Computed properties of KLiBi2O6 (R3m)

KLiBi2O6 was derived from KLiNb2O6 (R3; itself made from LiTaO3 by substitution) by rearranging the Li and Nb atoms into a pattern of space group R3m, then replacing Nb by Bi.

How was it computed?
r2SCAN: meta-GGA DFT (our DFT code), gave the structure
PBE: plane-wave DFT (our DFT code), relaxed for itself
SevenNet-0: machine-learned potential, relaxed for itself

Computing times, on virtual CPUs of a shared Intel Xeon (Granite Rapids) server
Method | k-points | One run
r2SCAN (our DFT code) | 7×7×7 | 2.1 min on 1 CPU
r2SCAN (VASP) | 7×7×7 | not given
PBE (our DFT code) | 7×7×7 | 84 s on 1 CPU
LAK (VASP) | 7×7×7 | not given
HSE06 (our DFT code) | 4×4×4 | 8.8 min on 1 CPU
SevenNet-0 | n/a | under 1 s on 1 CPU
One run is the wall time to compute the 10-atom cell from scratch, at fixed geometry with those k-points, plus any analysis of its bands, orbitals and charges, which differs between methods.

A machine-learned potential finds that this structure, once disturbed, distorts and gains at least 259 meV per atom. The density of states is a broadened average over interpolated bands, and can be 20% or more from the value at the Fermi level itself.

Where are the atoms?
The crystal is trigonal (R3m). Its primitive cell in POSCAR format:
KLiBi2O6
1.0
0 3.3651 -5.0496
2.9143 -1.6826 -5.0496
-2.9143 -1.6826 -5.0496
Bi O K Li
2 6 1 1
Direct
0.2027 0.2027 0.2027
0.5068 0.5068 0.5068
0.7939 0.2596 0.2596
0.7553 0.2549 0.7553
0.7553 0.7553 0.2549
0.2549 0.7553 0.7553
0.2596 0.2596 0.7939
0.2596 0.7939 0.2596
0.7428 0.7428 0.7428
0.9928 0.9928 0.9928

What is known of its stability?
At 0 K, PBE finds it unstable, with imaginary vibration at the zone centre (down to 118i cm⁻¹).

What does the calculation predict?
Formation energy (eV/atom): r2SCAN gives −0.959, PBE gives −0.891, SevenNet-0 gives −0.973
Volume per atom (Å³): r2SCAN gives 14.86, PBE gives 15.94, SevenNet-0 gives 15.66
Density of states at E_F (states/eV per atom): r2SCAN gives 1.08, PBE gives 1.07
Highest phonon at Γ (cm⁻¹): PBE gives 563, SevenNet-0 gives 559

It has no band gap in r2SCAN, and the states at the Fermi level are mainly O p.